Relaxed structures: NbWS4

Biaxial strain was applied to a sheet of NbWS4 in its plane. Positive strain is tensile. Only the atoms relaxed in the strained cells.

A sheet of NbWS4, -1.5% biaxial strain in its plane, relaxed in PBE:
6
Lattice="5.605 0 0 0 3.2268 0 0 0 16.1514" pbc="T T F"
S 3.708 0 6.521
S 0.961 1.613 6.485
Nb 0.028 0 8.074
W 2.777 1.613 8.074
S 3.708 0 9.627
S 0.961 1.613 9.663

A sheet of NbWS4, +1.5% biaxial strain in its plane, relaxed in PBE:
6
Lattice="5.7757 0 0 0 3.3251 0 0 0 16.1514" pbc="T T F"
S 0.997 1.663 6.523
S 3.814 0 6.555
Nb 0.028 0 8.074
W 2.865 1.663 8.074
S 3.814 0 9.594
S 0.997 1.663 9.626

A sheet of NbWS4, +3% biaxial strain in its plane, relaxed in PBE:
6
Lattice="5.861 0 0 0 3.3742 0 0 0 16.1514" pbc="T T F"
S 1.015 1.687 6.54
S 3.866 0 6.57
Nb 0.029 0 8.074
W 2.908 1.687 8.074
S 3.866 0 9.579
S 1.015 1.687 9.609
